Relaxed structures: YCu2BiO2Se2

In YCu2BiO2Se2, one Y atom in 4 was replaced by Ti, Zr or La. All runs used one cell of 32 atoms, in which the atoms and the lattice relaxed.

YCu2BiO2Se2 (P4mm), relaxed in r2SCAN:
{"group": "P4mm", "cell": {"a": 3.891, "c": 8.88}, "sites": [["Bi", "1b", 0.5, 0.5, 0.7316], ["Cu", "2c", 0, 0.5, 0.3559], ["O", "2c", 0, 0.5, 0.8694], ["Se", "1a", 0, 0, 0.5296], ["Se", "1b", 0.5, 0.5, 0.1757], ["Y", "1a", 0, 0, 0.9995]]}

YCu2BiO2Se2 (P4mm), relaxed in PBEsol:
{"group": "P4mm", "cell": {"a": 3.868, "c": 8.715}, "sites": [["Bi", "1b", 0.5, 0.5, 0.7282], ["Cu", "2c", 0, 0.5, 0.3542], ["O", "2c", 0, 0.5, 0.8708], ["Se", "1a", 0, 0, 0.5313], ["Se", "1b", 0.5, 0.5, 0.1756], ["Y", "1a", 0, 0, 0.0017]]}

YCu2BiO2Se2 (P4mm), relaxed in r2SCAN+D3(BJ):
{"group": "P4mm", "cell": {"a": 3.872, "c": 8.791}, "sites": [["Bi", "1a", 0, 0, 0.7301], ["Cu", "2c", 0, 0.5, 0.3558], ["O", "2c", 0, 0.5, 0.8693], ["Se", "1a", 0, 0, 0.1752], ["Se", "1b", 0.5, 0.5, 0.5306], ["Y", "1b", 0.5, 0.5, 0.0009]]}

Ti substituting for Y in YCu2BiO2Se2 (P4mm), 1 in 4, spin-polarized, relaxed in r2SCAN:
{"group": "I4mm", "cell": {"a": 7.723, "c": 17.785}, "sites": [["Bi", "8c", 0.248, 0.248, 0.635], ["Cu", "8d", 0, 0.2468, 0.3228], ["Cu", "8d", 0, 0.2521, 0.8221], ["O", "8d", 0, 0.2419, 0.0634], ["O", "8d", 0, 0.2523, 0.5644], ["Se", "2a", 0, 0, 0.2324], ["Se", "2a", 0, 0, 0.7341], ["Se", "4b", 0, 0.5, 0.2334], ["Se", "8c", 0.2492, 0.2492, 0.9117], ["Ti", "2a", 0, 0, 0.0234], ["Y", "2a", 0, 0, 0.4973], ["Y", "4b", 0, 0.5, 0.4971]]}

Ti substituting for Y in YCu2BiO2Se2 (P4mm), 1 in 4, spin-polarized, relaxed in PBEsol:
{"group": "I4mm", "cell": {"a": 7.675, "c": 17.485}, "sites": [["Bi", "8c", 0.2482, 0.2482, 0.6367], ["Cu", "8d", 0, 0.2472, 0.3245], ["Cu", "8d", 0, 0.2524, 0.8219], ["O", "8d", 0, 0.2405, 0.0624], ["O", "8d", 0, 0.2527, 0.5637], ["Se", "2a", 0, 0, 0.2325], ["Se", "2a", 0, 0, 0.7328], ["Se", "4b", 0, 0.5, 0.2325], ["Se", "8c", 0.2471, 0.2471, 0.9121], ["Ti", "2a", 0, 0, 0.0221], ["Y", "2a", 0, 0, 0.4966], ["Y", "4b", 0, 0.5, 0.496]]}

Ti substituting for Y in YCu2BiO2Se2 (P4mm), 1 in 4, spin-polarized, relaxed in r2SCAN+D3(BJ):
{"group": "I4mm", "cell": {"a": 7.685, "c": 17.609}, "sites": [["Bi", "8c", 0.2483, 0.2483, 0.6356], ["Cu", "8d", 0, 0.2474, 0.3233], ["Cu", "8d", 0, 0.2519, 0.8219], ["O", "8d", 0, 0.2418, 0.0632], ["O", "8d", 0, 0.2523, 0.5645], ["Se", "2a", 0, 0, 0.2328], ["Se", "2a", 0, 0, 0.7334], ["Se", "4b", 0, 0.5, 0.2329], ["Se", "8c", 0.2482, 0.2482, 0.9123], ["Ti", "2a", 0, 0, 0.0216], ["Y", "2a", 0, 0, 0.4968], ["Y", "4b", 0, 0.5, 0.4964]]}

Zr substituting for Y in YCu2BiO2Se2 (P4mm), 1 in 4, spin-polarized, relaxed in r2SCAN:
{"group": "I4mm", "cell": {"a": 7.764, "c": 17.695}, "sites": [["Bi", "8c", 0.2483, 0.2483, 0.6352], ["Cu", "8d", 0, 0.25, 0.8226], ["Cu", "8d", 0, 0.25, 0.3224], ["O", "8d", 0, 0.2446, 0.0628], ["O", "8d", 0, 0.2517, 0.5655], ["Se", "2a", 0, 0, 0.2349], ["Se", "2a", 0, 0, 0.7339], ["Se", "4b", 0, 0.5, 0.2339], ["Se", "8c", 0.2493, 0.2493, 0.9127], ["Y", "2a", 0, 0, 0.4996], ["Y", "4b", 0, 0.5, 0.4985], ["Zr", "2a", 0, 0, 0.008]]}

Zr substituting for Y in YCu2BiO2Se2 (P4mm), 1 in 4, spin-polarized, relaxed in PBEsol:
{"group": "I4mm", "cell": {"a": 7.706, "c": 17.443}, "sites": [["Bi", "8c", 0.2481, 0.2481, 0.6376], ["Cu", "8d", 0, 0.2504, 0.8223], ["Cu", "8d", 0, 0.2511, 0.324], ["O", "8d", 0, 0.2422, 0.0615], ["O", "8d", 0, 0.2525, 0.5646], ["Se", "2a", 0, 0, 0.2353], ["Se", "2a", 0, 0, 0.7322], ["Se", "4b", 0, 0.5, 0.2326], ["Se", "8c", 0.2471, 0.2471, 0.913], ["Y", "2a", 0, 0, 0.4992], ["Y", "4b", 0, 0.5, 0.4973], ["Zr", "2a", 0, 0, 0.0072]]}

Zr substituting for Y in YCu2BiO2Se2 (P4mm), 1 in 4, spin-polarized, relaxed in r2SCAN+D3(BJ):
{"group": "I4mm", "cell": {"a": 7.725, "c": 17.521}, "sites": [["Bi", "8c", 0.2486, 0.2486, 0.6358], ["Cu", "8d", 0, 0.2496, 0.8228], ["Cu", "8d", 0, 0.2504, 0.3226], ["O", "8d", 0, 0.2446, 0.0627], ["O", "8d", 0, 0.2518, 0.5656], ["Se", "2a", 0, 0, 0.2346], ["Se", "2a", 0, 0, 0.7333], ["Se", "4b", 0, 0.5, 0.2335], ["Se", "8c", 0.2492, 0.2492, 0.9131], ["Y", "2a", 0, 0, 0.499], ["Y", "4b", 0, 0.5, 0.4977], ["Zr", "2a", 0, 0, 0.0065]]}

La substituting for Y in YCu2BiO2Se2 (P4mm), 1 in 4, relaxed in r2SCAN:
{"group": "I4mm", "cell": {"a": 7.835, "c": 17.784}, "sites": [["Bi", "8c", 0.2494, 0.2494, 0.6346], ["Cu", "8d", 0, 0.2474, 0.3197], ["Cu", "8d", 0, 0.2522, 0.8228], ["La", "2a", 0, 0, 0.9918], ["O", "8d", 0, 0.2487, 0.5658], ["O", "8d", 0, 0.256, 0.0677], ["Se", "2a", 0, 0, 0.2326], ["Se", "2a", 0, 0, 0.7381], ["Se", "4b", 0, 0.5, 0.2363], ["Se", "8c", 0.2456, 0.2456, 0.4107], ["Y", "2a", 0, 0, 0.5013], ["Y", "4b", 0, 0.5, 0.0022]]}

La substituting for Y in YCu2BiO2Se2 (P4mm), 1 in 4, relaxed in PBEsol:
{"group": "I4mm", "cell": {"a": 7.785, "c": 17.447}, "sites": [["Bi", "8c", 0.2491, 0.2491, 0.6363], ["Cu", "8d", 0, 0.2474, 0.3205], ["Cu", "8d", 0, 0.2524, 0.8236], ["La", "2a", 0, 0, 0.9914], ["O", "8d", 0, 0.2487, 0.565], ["O", "8d", 0, 0.256, 0.0672], ["Se", "2a", 0, 0, 0.2317], ["Se", "2a", 0, 0, 0.737], ["Se", "4b", 0, 0.5, 0.2353], ["Se", "8c", 0.246, 0.246, 0.4107], ["Y", "2a", 0, 0, 0.5], ["Y", "4b", 0, 0.5, 0.0009]]}

La substituting for Y in YCu2BiO2Se2 (P4mm), 1 in 4, relaxed in r2SCAN+D3(BJ):
{"group": "I4mm", "cell": {"a": 7.797, "c": 17.6}, "sites": [["Bi", "8c", 0.2492, 0.2492, 0.6354], ["Cu", "8d", 0, 0.2474, 0.3197], ["Cu", "8d", 0, 0.2525, 0.8229], ["La", "2a", 0, 0, 0.9915], ["O", "8d", 0, 0.2487, 0.5658], ["O", "8d", 0, 0.2561, 0.0679], ["Se", "2a", 0, 0, 0.232], ["Se", "2a", 0, 0, 0.7376], ["Se", "4b", 0, 0.5, 0.2356], ["Se", "8c", 0.2456, 0.2456, 0.4109], ["Y", "2a", 0, 0, 0.5005], ["Y", "4b", 0, 0.5, 0.0014]]}
